Relaxed structures: HfTa2Mo2C5

Films of HfTa2Mo2C5 with (110) faces were cut to different thicknesses. Each has the bulk's composition, and bare surfaces. Indices refer to the conventional cell of the ordered crystal (C2/m). The in-plane lattice was held at the bulk's, and all atoms relaxed.

The (110) surface of HfTa2Mo2C5 (C2/m), 5.9 Å film, relaxed in PBE:
20
Lattice="5.504 0.0007 0 -1.8442 6.8167 0 0 0 18.3646" pbc="T T F"
C 2.987 4.094 6.624
Ta 0.872 0.862 6.745
C -0.087 5.936 7.147
Mo 3.712 2.537 7.398
C 4.624 0.46 7.632
Hf 0.987 3.974 7.612
C 1.845 1.9 8.243
Mo 3.669 5.349 8.308
Ta 0.995 6.809 8.788
C -0.837 3.424 8.942
C 1.808 4.835 9.422
Ta -0.024 1.45 9.576
Mo 2.806 2.911 10.056
C -0.874 6.359 10.122
C 3.695 0.983 10.732
Hf -0.017 4.285 10.753
Mo 2.762 5.723 10.966
C 1.057 2.323 11.218
Ta 1.943 0.581 11.62
C 3.487 4.166 11.74

The (110) surface of HfTa2Mo2C5 (C2/m), 8.9 Å film, relaxed in PBE:
30
Lattice="5.504 0.0007 0 -1.8442 6.8167 0 0 0 21.3366" pbc="T T F"
C 2.95 4.099 6.583
Ta 0.882 0.877 6.756
C -0.059 5.956 7.152
Mo 3.7 2.556 7.344
Hf 1.002 3.988 7.595
C 4.64 0.482 7.651
C 1.864 1.895 8.246
Mo 3.731 5.38 8.341
C -0.86 3.43 8.874
Ta 1.056 6.815 8.863
C 1.888 4.871 9.44
Ta 0.012 1.442 9.588
Mo 2.782 3.008 9.967
C -0.923 6.326 10.078
C 3.711 0.962 10.668
Hf 0.037 4.37 10.668
C 0.997 2.414 11.258
Mo 2.796 5.733 11.37
Ta 1.906 0.481 11.749
C 3.69 3.87 11.896
Ta 4.522 1.925 12.473
C 0.934 5.31 12.462
Mo 1.847 3.361 12.995
C 0.055 0.028 13.091
C 2.782 1.442 13.686
Hf -0.928 4.752 13.742
Mo 1.878 6.185 13.993
C 0.133 2.784 14.185
Ta 1.036 1.047 14.58
C 2.628 4.642 14.753

The (110) surface of HfTa2Mo2C5 (C2/m), 11.9 Å film, relaxed in PBE:
40
Lattice="5.504 0.0007 0 -1.8442 6.8167 0 0 0 24.3087" pbc="T T F"
C 2.93 4.026 6.534
Ta 0.892 0.822 6.739
C -0.072 5.925 7.156
Mo 3.668 2.518 7.346
Hf 0.985 3.979 7.586
C 4.645 0.456 7.653
C 1.844 1.874 8.251
Mo 3.685 5.363 8.417
C -0.867 3.407 8.875
Ta 1.044 6.795 8.875
C 1.837 4.841 9.402
Ta 0.035 1.43 9.544
Mo 2.768 2.995 9.967
C -0.874 6.347 10.086
C 3.731 0.976 10.672
Hf 0.045 4.354 10.662
Mo 2.795 5.694 11.198
C 1.009 2.399 11.285
Ta 1.937 0.477 11.815
C 3.672 3.846 11.83
Ta 4.589 1.928 12.494
C 1.01 5.375 12.478
C 0.013 0.005 13.024
Mo 1.887 3.528 13.111
C 2.795 1.428 13.637
Hf -0.867 4.867 13.647
C 0.052 2.874 14.222
Mo 1.914 6.226 14.342
Ta 0.986 0.974 14.764
C 2.845 4.38 14.907
Ta 3.637 2.426 15.434
C 0.045 5.814 15.433
Mo 0.997 3.858 15.891
C 4.682 0.53 16.057
C 1.881 1.948 16.655
Hf 3.697 5.242 16.723
Mo 1.014 6.703 16.962
C -0.75 3.295 17.152
Ta 0.13 1.582 17.569
C 1.752 5.195 17.775
